Relaxed structures: Ta3WMo2

Films of Ta3WMo2 with (010) faces were cut to different thicknesses. Each has the bulk's composition, and bare surfaces. Indices refer to the conventional cell of the ordered crystal (Amm2). The in-plane lattice was held at the bulk's, and all atoms relaxed.

The (010) surface of Ta3WMo2 (Amm2), 4.8 Å film, relaxed in r2SCAN:
18
Lattice="13.5173 0 0 0 4.6312 0 0 0 16.1932" pbc="T T F"
Ta 6.31 0 6.502
Ta 2.315 0 6.569
Ta 0.268 2.316 6.611
Mo 4.616 2.316 6.575
Mo 10.974 0 6.889
W 9.341 2.316 6.887
Ta 0.108 0 8.097
Mo 4.387 0 8.097
Ta 8.575 0 8.097
W 2.382 2.316 8.097
Ta 6.657 2.316 8.097
Mo 11.623 2.316 8.097
Mo 10.974 0 9.304
W 9.341 2.316 9.306
Ta 2.315 0 9.624
Ta 0.268 2.316 9.582
Mo 4.616 2.316 9.618
Ta 6.31 0 9.691

The (010) surface of Ta3WMo2 (Amm2), 4.8 Å film, relaxed in PBEsol:
18
Lattice="13.4641 0 0 0 4.585 0 0 0 16.1932" pbc="T T F"
Ta 6.309 0 6.525
Ta 2.306 0 6.569
Ta 0.248 2.292 6.614
Mo 4.591 2.292 6.593
Mo 10.935 0 6.864
W 9.303 2.292 6.862
Ta 0.096 0 8.097
Mo 4.372 0 8.097
Ta 8.582 0 8.097
W 2.362 2.292 8.097
Ta 6.645 2.292 8.097
Mo 11.541 2.292 8.097
Mo 10.935 0 9.329
W 9.303 2.292 9.332
Ta 2.306 0 9.624
Ta 0.248 2.292 9.579
Mo 4.591 2.292 9.6
Ta 6.309 0 9.668

The (010) surface of Ta3WMo2 (Amm2), 6.4 Å film, relaxed in r2SCAN:
24
Lattice="13.5173 0 0 0 4.6312 0 0 0 17.7897" pbc="T T F"
Ta 6.828 0 6.51
Ta 2.524 0 6.595
Mo 11.285 0 6.636
Ta 0.151 2.316 6.553
W 8.681 2.316 6.642
Mo 4.301 2.316 6.684
Mo 11.21 2.316 7.893
Ta 13.494 0 7.996
Mo 4.576 0 8.087
Ta 9.109 0 8.061
W 2.271 2.316 8.098
Ta 6.673 2.316 8.171
Ta 13.432 2.316 9.618
Ta 2.351 0 9.729
Mo 11.334 0 9.703
W 9.029 2.316 9.692
Ta 6.735 0 9.794
Mo 4.452 2.316 9.896
W 1.923 2.316 11.148
Mo 11.06 2.316 11.106
Mo 4.526 0 11.154
Ta 9.283 0 11.195
Ta 6.909 2.316 11.236
Ta 0.069 0 11.279

The (010) surface of Ta3WMo2 (Amm2), 6.4 Å film, relaxed in PBEsol:
24
Lattice="13.4641 0 0 0 4.585 0 0 0 17.7897" pbc="T T F"
Ta 6.818 0 6.505
Ta 0.117 2.292 6.547
Ta 2.523 0 6.591
Mo 11.238 0 6.657
Mo 4.307 2.292 6.707
W 8.653 2.292 6.653
Mo 11.161 2.292 7.91
Ta 13.448 0 7.996
Mo 4.563 0 8.101
Ta 9.064 0 8.072
W 2.252 2.292 8.091
Ta 6.64 2.292 8.182
Ta 13.372 2.292 9.608
Ta 2.332 0 9.718
Mo 11.295 0 9.689
W 8.984 2.292 9.698
Ta 6.716 0 9.794
Mo 4.429 2.292 9.879
Mo 4.506 0 11.133
W 1.921 2.292 11.137
Mo 11.039 2.292 11.082
Ta 9.255 0 11.198
Ta 6.849 2.292 11.243
Ta 0.086 0 11.284

The (010) surface of Ta3WMo2 (Amm2), 8.0 Å film, relaxed in r2SCAN:
30
Lattice="13.5173 0 0 0 4.6312 0 0 0 19.3863" pbc="T T F"
Ta 2.459 0 6.574
Ta 6.768 0 6.594
Mo 11.522 0 6.63
Ta 13.377 2.316 6.556
Mo 4.214 2.316 6.66
W 8.973 2.316 6.729
Ta 0.003 0 8.083
Mo 4.539 0 8.06
Ta 9.059 0 8.064
W 2.227 2.316 8.079
Ta 6.754 2.316 8.066
Mo 11.225 2.316 8.056
Ta 2.333 0 9.693
Ta 6.727 0 9.693
Mo 11.295 0 9.693
Mo 4.429 2.316 9.693
W 9.047 2.316 9.693
Ta 13.446 2.316 9.693
Ta 0.003 0 11.304
Mo 4.539 0 11.326
Ta 9.059 0 11.322
W 2.227 2.316 11.307
Ta 6.754 2.316 11.32
Mo 11.225 2.316 11.331
Mo 4.214 2.316 12.727
W 8.973 2.316 12.657
Ta 2.459 0 12.812
Ta 6.768 0 12.792
Mo 11.522 0 12.756
Ta 13.377 2.316 12.831

The (010) surface of Ta3WMo2 (Amm2), 8.0 Å film, relaxed in PBEsol:
30
Lattice="13.4641 0 0 0 4.585 0 0 0 19.3863" pbc="T T F"
Ta 2.448 0 6.589
Ta 6.725 0 6.598
Ta 13.317 2.292 6.576
Mo 11.439 0 6.672
Mo 4.239 2.292 6.694
W 8.959 2.292 6.735
Ta 0.005 0 8.081
Mo 4.523 0 8.074
Ta 9.016 0 8.068
W 2.224 2.292 8.079
Ta 6.726 2.292 8.065
Mo 11.178 2.292 8.074
Ta 2.318 0 9.693
Ta 6.702 0 9.693
Mo 11.246 0 9.693
Mo 4.417 2.292 9.693
W 9.007 2.292 9.693
Ta 13.405 2.292 9.693
Ta 0.005 0 11.306
Mo 4.523 0 11.312
Ta 9.016 0 11.318
W 2.224 2.292 11.307
Ta 6.726 2.292 11.321
Mo 11.178 2.292 11.312
Mo 11.439 0 12.715
Mo 4.239 2.292 12.692
W 8.959 2.292 12.651
Ta 2.448 0 12.797
Ta 6.725 0 12.788
Ta 13.317 2.292 12.81

The (010) surface of Ta3WMo2 (Amm2), 9.6 Å film, relaxed in r2SCAN:
36
Lattice="13.5173 0 0 0 4.6312 0 0 0 20.9829" pbc="T T F"
Ta 6.886 0 6.542
Ta 13.37 2.316 6.549
Ta 2.445 0 6.561
Mo 11.555 0 6.6
Mo 4.179 2.316 6.622
W 8.879 2.316 6.665
Mo 4.527 0 8.036
Ta 0.002 0 8.113
Ta 9.091 0 8.078
W 2.233 2.316 8.095
Ta 6.729 2.316 8.057
Mo 11.229 2.316 8.059
Ta 6.717 0 9.636
Ta 2.33 0 9.683
Mo 11.291 0 9.688
Mo 4.439 2.316 9.68
W 9.038 2.316 9.68
Ta 13.474 2.316 9.689
Mo 4.532 0 11.295
Ta 9.089 0 11.299
Ta 13.476 0 11.347
W 2.279 2.316 11.303
Ta 6.715 2.316 11.294
Mo 11.198 2.316 11.303
Ta 2.332 0 12.905
Ta 6.761 0 12.87
Mo 11.285 0 12.947
Mo 4.47 2.316 12.924
W 8.991 2.316 12.888
Ta 13.488 2.316 12.926
W 2.12 2.316 14.318
Ta 0.127 0 14.441
Mo 4.797 0 14.383
Ta 9.203 0 14.422
Ta 6.612 2.316 14.434
Mo 10.938 2.316 14.361

The (010) surface of Ta3WMo2 (Amm2), 9.6 Å film, relaxed in PBEsol:
36
Lattice="13.4641 0 0 0 4.585 0 0 0 20.9829" pbc="T T F"
Ta 6.852 0 6.549
Ta 2.445 0 6.574
Mo 11.478 0 6.639
Ta 13.305 2.292 6.56
Mo 4.197 2.292 6.66
W 8.857 2.292 6.681
Ta 0.004 0 8.115
Mo 4.512 0 8.059
Ta 9.052 0 8.089
W 2.224 2.292 8.101
Ta 6.697 2.292 8.067
Mo 11.181 2.292 8.078
Ta 6.695 0 9.64
Ta 2.316 0 9.68
Mo 11.247 0 9.688
Mo 4.424 2.292 9.681
W 8.997 2.292 9.68
Ta 13.424 2.292 9.684
Mo 4.515 0 11.294
Ta 9.048 0 11.303
Ta 13.427 0 11.343
W 2.265 2.292 11.303
Ta 6.692 2.292 11.299
Mo 11.156 2.292 11.302
Ta 2.32 0 12.894
Ta 6.736 0 12.867
Mo 11.244 0 12.924
Mo 4.449 2.292 12.905
W 8.956 2.292 12.882
Ta 13.429 2.292 12.916
Mo 4.746 0 14.344
W 2.125 2.292 14.302
Mo 10.93 2.292 14.323
Ta 0.12 0 14.434
Ta 9.177 0 14.409
Ta 6.573 2.292 14.423
